Relaxed structures: GaAlN2

A uniaxial stress strained GaAlN2 along [11-20]. Positive strain is tensile. The atoms and the rest of the lattice relaxed, so that the only stress is the imposed one.

GaAlN2 (P3m1), -0.75% uniaxial strain along [11-20], relaxed in LDA (VASP):
{"group": "Cm", "cell": {"a": 5.424, "b": 3.101, "c": 5.067, "beta": 90.01}, "sites": [["Al", "2a", 0.0003, 0, 0.9992], ["Ga", "2a", 0.333, 0, 0.4968], ["N", "2a", 0.001, 0, 0.627], ["N", "2a", 0.3324, 0, 0.1133]]}

GaAlN2 (P3m1), -1.5% uniaxial strain along [11-20], relaxed in LDA (VASP):
{"group": "Cm", "cell": {"a": 5.437, "b": 3.077, "c": 5.074, "beta": 90.03}, "sites": [["Al", "2a", 0.0006, 0, 0.9989], ["Ga", "2a", 0.3326, 0, 0.4964], ["N", "2a", 0.002, 0, 0.6274], ["N", "2a", 0.3315, 0, 0.1137]]}

GaAlN2 (P3m1), -2.25% uniaxial strain along [11-20], relaxed in LDA (VASP):
{"group": "Cm", "cell": {"a": 5.45, "b": 3.054, "c": 5.08, "beta": 90.04}, "sites": [["Al", "2a", 0.0009, 0, 0.9986], ["Ga", "2a", 0.3322, 0, 0.4961], ["N", "2a", 0.003, 0, 0.6278], ["N", "2a", 0.3306, 0, 0.114]]}

GaAlN2 (P3m1), -2.25% uniaxial strain along [11-20], other dimensions held, relaxed in LDA (VASP):
{"group": "Cm", "cell": {"a": 5.411, "b": 3.054, "c": 5.061, "beta": 90.0}, "sites": [["Al", "2a", 0.0007, 0, 0.0014], ["Ga", "2a", 0.3325, 0, 0.504], ["N", "2a", 0.0023, 0, 0.3722], ["N", "2a", 0.3312, 0, 0.886]]}
